Computed properties of ScRe2SiC (Cmcm)

ScRe2SiC was derived from YRe2SiC (Cmcm) by replacing Y by Sc.

Method
Structure relaxed by PBEsol in the program VASP. Relaxed separately: the machine-learned potential PET-OMat-S.

Computing times, on virtual CPUs of a shared server
Method | k-points | One run
PBEsol (VASP) | 8×8×4 | 2.1 min on 6 CPUs
rSCAN (VASP) | 8×8×4 | 1.9 min on 16 CPUs
PET-OMat-S | n/a | under 1 s on 1 CPU
One run is the wall time to compute the 10-atom cell from scratch, at fixed geometry with those k-points, plus any analysis of its bands, orbitals and charges, which differs between methods.

A machine-learned potential finds that this structure, once disturbed, distorts and gains at least 8 meV per atom. The density of states is a broadened average over interpolated bands, and can be 20% or more from the value at the Fermi level itself. The formation energy's elemental references include diamond-cubic C.

Structure
The crystal is orthorhombic (Cmcm). Its primitive cell in POSCAR format:
ScRe2SiC
1.0
-5.3753 0 1.9219
5.3753 0 1.9219
0 7.1452 0
C Si Sc Re
2 2 2 4
Direct
0 0 0
0 0 0.5
0.2622 0.7378 0.25
0.7378 0.2622 0.75
0.5418 0.4582 0.25
0.4582 0.5418 0.75
0.8268 0.1732 0.0623
0.1732 0.8268 0.9377
0.1732 0.8268 0.5623
0.8268 0.1732 0.4377

Properties
Property | PBEsol | PET-OMat-S
Formation energy (eV/atom) | −0.337 | −0.346
Volume per atom (Å³) | 14.76 | 15.08
Bulk modulus (GPa) | n/a | 208
Density of states at E_F (states/eV per atom) | 0.45 | n/a
Highest phonon at Γ (cm⁻¹) | n/a | 929

It has no band gap in PBEsol, and the states at the Fermi level are mainly Re d.

Stability
At 0 K, local-orbital PBE in the program SIESTA finds no imaginary vibration at the zone centre, though PET-OMat-S finds it unstable, with imaginary vibration in a supercell of 80 atoms (down to 90i cm⁻¹).